Trigonal CsNa2Cl3 from first principles

CsNa2Cl3 was built from KNa2Cl3 (P-3m1) by replacing K by Cs.

Structure relaxed by PBEsol in the program VASP. Relaxed separately: the hybrid HSE06 (VASP), the machine-learned potential PET-OMAD-S and r2SCAN (GPAW).

Computing times, on virtual CPUs of a shared Intel Xeon server
Method | k-points | One run
PBEsol (VASP) | 8×8×3 | not given
r2SCAN (GPAW) | 8×8×3 | 2.2 min on 2 CPUs
HSE06 (VASP) | 4×4×2 | not given
PBEsol0 (VASP) | 4×4×2 | not given
RPA@r2SCAN (VASP) | n/a | not given
PET-OMAD-S | n/a | under 1 s on 1 CPU
One run is the wall time to compute the 6-atom cell from scratch, at fixed geometry with those k-points, plus any analysis of its bands, orbitals and charges, which differs between methods. Semilocal runs correct the energies, forces and stresses of HSE06 (VASP) and PBEsol0 (VASP) for a coarse k-mesh, and a single run's time leaves them out. The RPA's time for a cell covers about twenty starts of its program, on the primitive cell and several k-meshes, which count as one run.

The HSE06 k-mesh is coarse, which can put its gap about 0.05 eV off.

The crystal is trigonal (P-3m1). Its primitive cell in POSCAR format:
CsNa2Cl3
1.0
4.1986 0 0
-2.0993 3.6361 0
0 0 10.6999
Na Cl Cs
2 3 1
Direct
0.3333 0.6667 0.3567
0.6667 0.3333 0.6433
0 0 0.5
0.3333 0.6667 0.7855
0.6667 0.3333 0.2145
0 0 0

Cs has 6 Cl at 3.34 Å; Na has 6 Cl at 2.86 to 2.87 Å.

Property | Method and value
Band gap (eV) | PBEsol gives 4.55, HSE06 gives 5.91, r2SCAN gives 5.22
Formation energy (eV/atom) | PBEsol gives −1.849, HSE06 gives −1.918, PET-OMAD-S gives −1.850, r2SCAN gives −2.093
Volume per atom (Å³) | PBEsol gives 27.23, HSE06 gives 28.38, PET-OMAD-S gives 27.28, r2SCAN gives 27.64
Mean static permittivity | PBEsol gives 6.5
Bulk modulus (GPa) | PBEsol gives 21, HSE06 gives 19, PET-OMAD-S gives 21, r2SCAN gives 22
Harmonic-mean electron mass (m_e) | PBEsol gives 0.410, HSE06 gives 0.426, r2SCAN gives 0.473

In PBEsol the gap is direct; the valence edge is mainly Cl p; the conduction edge is mainly Cl s, Na s and Cs s. AK13 in the program VASP disagrees on the harmonic-mean electron mass, giving 1.041 m_e. LDA in the program Quantum ESPRESSO disagrees on the volume per atom, giving 25.22 Å³.

At 0 K, PBEsol finds no imaginary vibration at the zone centre. The RPA's numerical error is about 5 meV per atom in a crystal with a clear gap and 15 in one without, or at times three times that, so it doesn't resolve smaller differences. In RPA@r2SCAN (VASP), at the PBEsol geometry and so with some strain energy, this crystal's formation energy from the elements is −2.140 eV/atom.